Relaxed structures: GeBiSbTe4

One point defect at a time was put into GeBiSbTe4: Te vacancy (next to 3 Ge and 3 Sb); Bi vacancy. The perfect cell has 28 atoms. Its lattice was held, and the atoms relaxed.

GeBiSbTe4 (R3m), relaxed in r2SCAN+rVV10 (VASP):
{"group": "R3m", "cell": {"a": 4.296, "c": 41.892}, "sites": [["Bi", "3a", 0, 0, 0.5776], ["Ge", "3a", 0, 0, 0.0012], ["Sb", "3a", 0, 0, 0.4217], ["Te", "3a", 0, 0, 0.1287], ["Te", "3a", 0, 0, 0.2946], ["Te", "3a", 0, 0, 0.7074], ["Te", "3a", 0, 0, 0.8687]]}

GeBiSbTe4 (R3m), relaxed in LDA (CP2K):
{"group": "R3m", "cell": {"a": 4.267, "c": 40.454}, "sites": [["Bi", "3a", 0, 0, 0.5757], ["Ge", "3a", 0, 0, 0.001], ["Sb", "3a", 0, 0, 0.4236], ["Te", "3a", 0, 0, 0.1322], ["Te", "3a", 0, 0, 0.2939], ["Te", "3a", 0, 0, 0.7082], ["Te", "3a", 0, 0, 0.8654]]}

A neutral Te vacancy (next to 3 Ge and 3 Sb) in GeBiSbTe4 (R3m), 28-atom cell, relaxed in r2SCAN+rVV10 (VASP):
{"group": "R3m", "cell": {"a": 8.592, "c": 41.892}, "sites": [["Bi", "3a", 0, 0, 0.9231], ["Bi", "9b", 0.1696, 0.3392, 0.2554], ["Ge", "3a", 0, 0, 0.5], ["Ge", "9b", 0.1741, 0.3481, 0.8308], ["Sb", "3a", 0, 0, 0.0791], ["Sb", "9b", 0.1805, 0.361, 0.4128], ["Te", "3a", 0, 0, 0.2025], ["Te", "3a", 0, 0, 0.3772], ["Te", "3a", 0, 0, 0.6315], ["Te", "9b", 0.0017, 0.5008, 0.7922], ["Te", "9b", 0.0017, 0.5009, 0.3713], ["Te", "9b", 0.1668, 0.3337, 0.5382], ["Te", "9b", 0.1679, 0.3359, 0.9644]]}

A neutral Te vacancy (next to 3 Ge and 3 Sb) in GeBiSbTe4 (R3m), 28-atom cell, relaxed in rev-vdW-DF2 (VASP):
{"group": "R3m", "cell": {"a": 8.646, "c": 41.272}, "sites": [["Bi", "3a", 0, 0, 0.4247], ["Bi", "9b", 0.1686, 0.3372, 0.7569], ["Ge", "3a", 0, 0, 0.9992], ["Ge", "9b", 0.1709, 0.3418, 0.3309], ["Sb", "3a", 0, 0, 0.577], ["Sb", "9b", 0.1786, 0.3572, 0.9117], ["Te", "3a", 0, 0, 0.1337], ["Te", "3a", 0, 0, 0.7029], ["Te", "3a", 0, 0, 0.8743], ["Te", "9b", 0.0007, 0.5004, 0.2913], ["Te", "9b", 0.0014, 0.5007, 0.8687], ["Te", "9b", 0.1672, 0.3344, 0.0389], ["Te", "9b", 0.1682, 0.3364, 0.4671]]}

A neutral Te vacancy (next to 3 Ge and 3 Sb) in GeBiSbTe4 (R3m), 28-atom cell, relaxed in LDA (CP2K):
{"group": "R3m", "cell": {"a": 8.535, "c": 40.454}, "sites": [["Bi", "3a", 0, 0, 0.0751], ["Bi", "9b", 0.0043, 0.5021, 0.0759], ["Ge", "3a", 0, 0, 0.5008], ["Ge", "9b", 0.0101, 0.505, 0.502], ["Sb", "3a", 0, 0, 0.9232], ["Sb", "9b", 0.0225, 0.5113, 0.9221], ["Te", "3a", 0, 0, 0.3652], ["Te", "3a", 0, 0, 0.6272], ["Te", "3a", 0, 0, 0.7966], ["Te", "9b", 0.0012, 0.5006, 0.7947], ["Te", "9b", 0.0029, 0.5014, 0.3654], ["Te", "9b", 0.1668, 0.3336, 0.5421], ["Te", "9b", 0.1671, 0.3342, 0.9655]]}

A neutral Bi vacancy in GeBiSbTe4 (R3m), 28-atom cell, relaxed in r2SCAN+rVV10 (VASP):
{"group": "R3m", "cell": {"a": 8.592, "c": 41.892}, "sites": [["Bi", "9b", 0.0102, 0.5051, 0.9279], ["Ge", "3a", 0, 0, 0.5049], ["Ge", "9b", 0.0026, 0.5013, 0.4994], ["Sb", "3a", 0, 0, 0.0803], ["Sb", "9b", 0.002, 0.501, 0.0754], ["Te", "3a", 0, 0, 0.2051], ["Te", "3a", 0, 0, 0.3661], ["Te", "3a", 0, 0, 0.6341], ["Te", "3a", 0, 0, 0.7897], ["Te", "9b", 0.0014, 0.5007, 0.7903], ["Te", "9b", 0.0018, 0.5009, 0.2042], ["Te", "9b", 0.0153, 0.5076, 0.6324], ["Te", "9b", 0.1672, 0.3345, 0.7024]]}

A neutral Bi vacancy in GeBiSbTe4 (R3m), 28-atom cell, relaxed in LDA (CP2K):
{"group": "R3m", "cell": {"a": 8.535, "c": 40.454}, "sites": [["Bi", "9b", 0.1707, 0.3415, 0.4048], ["Ge", "3a", 0, 0, 0.495], ["Ge", "9b", 0.1684, 0.3368, 0.834], ["Sb", "3a", 0, 0, 0.9209], ["Sb", "9b", 0.1692, 0.3383, 0.2599], ["Te", "3a", 0, 0, 0.2106], ["Te", "3a", 0, 0, 0.3632], ["Te", "3a", 0, 0, 0.6387], ["Te", "3a", 0, 0, 0.7939], ["Te", "9b", 0.002, 0.501, 0.6337], ["Te", "9b", 0.167, 0.3341, 0.5429], ["Te", "9b", 0.1674, 0.3348, 0.1275], ["Te", "9b", 0.1746, 0.3493, 0.6979]]}
